Relaxed structures: TiGeSi

Films of TiGeSi with (100) faces were cut to different thicknesses. Each has the bulk's composition, and bare surfaces. Indices refer to the conventional cell of the ordered crystal (Fdd2). The in-plane lattice was held at the bulk's, and all atoms relaxed.

TiGeSi (Fdd2), relaxed in PBE (GPAW):
{"group": "Fdd2", "cell": {"a": 4.939, "b": 8.703, "c": 8.468}, "sites": [["Ge", "8a", 0, 0, 0.4151], ["Si", "8a", 0, 0, 0.0833], ["Ti", "8a", 0, 0, 0.7515]]}

The (100) surface of TiGeSi (Fdd2), 3.7 Å film, relaxed in PBE (GPAW):
9
Lattice="6.0714 -0.0014 0 -0.1643 6.0692 0 0 0 15.4682" pbc="T T F"
Ge 0.468 0.432 6.291
Ti 4.497 4.535 6.682
Si 2.952 2.559 6.872
Ge 3.206 0.174 7.734
Si 5.507 2.538 7.734
Ti 1.247 4.4 7.734
Si 5.433 6.053 8.596
Ti 1.459 1.583 8.786
Ge 3.373 3.513 9.177

The (100) surface of TiGeSi (Fdd2), 4.9 Å film, relaxed in PBE (GPAW):
12
Lattice="6.0714 -0.0014 0 -0.1643 6.0692 0 0 0 16.7023" pbc="T T F"
Ge 0.004 0.37 6.672
Ge 3.04 0.369 6.672
Si 2.948 2.66 6.999
Si 5.983 2.659 6.999
Ti 1.396 4.556 7.722
Ti 4.432 4.555 7.721
Ti 1.478 1.521 8.981
Ti 4.514 1.521 8.981
Si 2.866 5.694 9.704
Si 5.901 5.693 9.703
Ge -0.078 3.404 10.03
Ge 2.958 3.404 10.03

The (100) surface of TiGeSi (Fdd2), 6.2 Å film, relaxed in PBE (GPAW):
15
Lattice="6.0714 -0.0014 0 -0.1643 6.0692 0 0 0 17.9364" pbc="T T F"
Ge 0.424 0.616 6.35
Si 2.151 2.496 6.553
Ti 4.497 4.573 6.631
Ge 3.466 0.53 7.594
Si 5.65 2.633 7.664
Ti 1.386 4.615 7.826
Ti 1.407 1.445 8.968
Ge 3.44 3.534 8.968
Si 5.418 5.566 8.968
Ti 4.576 1.51 10.11
Ge 0.437 3.479 10.342
Si 2.48 5.718 10.272
Ti 4.451 4.618 11.306
Si 2.437 2.218 11.384
Ge 0.604 0.441 11.587
